Relaxed structures: Cd4SSe3

In Cd4SSe3, every Cd atom was replaced by Zn or Hg. Each began in the structure of Cd4SSe3, and the atoms and the lattice relaxed within its symmetry.

Cd4SSe3 (P3m1), relaxed in r2SCAN:
{"group": "P3m1", "cell": {"a": 4.295, "c": 14.006}, "sites": [["Cd", "1b", "1/3", "2/3", 0.5076], ["Cd", "1b", "1/3", "2/3", 0.9975], ["Cd", "1c", "2/3", "1/3", 0.2525], ["Cd", "1c", "2/3", "1/3", 0.7423], ["S", "1b", "1/3", "2/3", 0.6896], ["Se", "1b", "1/3", "2/3", 0.1873], ["Se", "1c", "2/3", "1/3", 0.4423], ["Se", "1c", "2/3", "1/3", 0.9325]]}

Cd4SSe3 (P3m1), relaxed in r2SCAN+D3(BJ):
{"group": "P3m1", "cell": {"a": 4.271, "c": 13.937}, "sites": [["Cd", "1b", "1/3", "2/3", 0.5078], ["Cd", "1b", "1/3", "2/3", 0.9976], ["Cd", "1c", "2/3", "1/3", 0.2526], ["Cd", "1c", "2/3", "1/3", 0.7422], ["S", "1b", "1/3", "2/3", 0.6897], ["Se", "1b", "1/3", "2/3", 0.1873], ["Se", "1c", "2/3", "1/3", 0.4423], ["Se", "1c", "2/3", "1/3", 0.9323]]}

Zn4SSe3 (P3m1), relaxed in r2SCAN:
{"group": "P3m1", "cell": {"a": 3.951, "c": 12.983}, "sites": [["S", "1b", "1/3", "2/3", 0.6884], ["Se", "1b", "1/3", "2/3", 0.1871], ["Se", "1c", "2/3", "1/3", 0.4419], ["Se", "1c", "2/3", "1/3", 0.9323], ["Zn", "1b", "1/3", "2/3", 0.5083], ["Zn", "1b", "1/3", "2/3", 0.9981], ["Zn", "1c", "2/3", "1/3", 0.2529], ["Zn", "1c", "2/3", "1/3", 0.7427]]}

Zn4SSe3 (P3m1), relaxed in r2SCAN+D3(BJ):
{"group": "P3m1", "cell": {"a": 3.929, "c": 12.917}, "sites": [["S", "1b", "1/3", "2/3", 0.6885], ["Se", "1b", "1/3", "2/3", 0.187], ["Se", "1c", "2/3", "1/3", 0.4418], ["Se", "1c", "2/3", "1/3", 0.9321], ["Zn", "1b", "1/3", "2/3", 0.5085], ["Zn", "1b", "1/3", "2/3", 0.9982], ["Zn", "1c", "2/3", "1/3", 0.253], ["Zn", "1c", "2/3", "1/3", 0.7426]]}

Hg4SSe3 (P3m1), relaxed in r2SCAN+D3(BJ):
{"group": "P3m1", "cell": {"a": 4.3, "c": 14.092}, "sites": [["Hg", "1b", "1/3", "2/3", 0.508], ["Hg", "1b", "1/3", "2/3", 0.998], ["Hg", "1c", "2/3", "1/3", 0.253], ["Hg", "1c", "2/3", "1/3", 0.7423], ["S", "1b", "1/3", "2/3", 0.6896], ["Se", "1b", "1/3", "2/3", 0.1869], ["Se", "1c", "2/3", "1/3", 0.4418], ["Se", "1c", "2/3", "1/3", 0.9322]]}

Hg4SSe3 (P3m1), held on the lattice of Cd4SSe3, relaxed in r2SCAN:
{"group": "P3m1", "cell": {"a": 4.295, "c": 14.007}, "sites": [["Hg", "1b", "1/3", "2/3", 0.5077], ["Hg", "1b", "1/3", "2/3", 0.9977], ["Hg", "1c", "2/3", "1/3", 0.2527], ["Hg", "1c", "2/3", "1/3", 0.7418], ["S", "1b", "1/3", "2/3", 0.6901], ["Se", "1b", "1/3", "2/3", 0.1872], ["Se", "1c", "2/3", "1/3", 0.4421], ["Se", "1c", "2/3", "1/3", 0.9324]]}

Hg4SSe3 (P3m1), held on the lattice of Cd4SSe3, relaxed in r2SCAN+D3(BJ):
{"group": "P3m1", "cell": {"a": 4.271, "c": 13.937}, "sites": [["Hg", "1b", "1/3", "2/3", 0.5079], ["Hg", "1b", "1/3", "2/3", 0.9977], ["Hg", "1c", "2/3", "1/3", 0.2528], ["Hg", "1c", "2/3", "1/3", 0.7417], ["S", "1b", "1/3", "2/3", 0.6902], ["Se", "1b", "1/3", "2/3", 0.1871], ["Se", "1c", "2/3", "1/3", 0.442], ["Se", "1c", "2/3", "1/3", 0.9322]]}
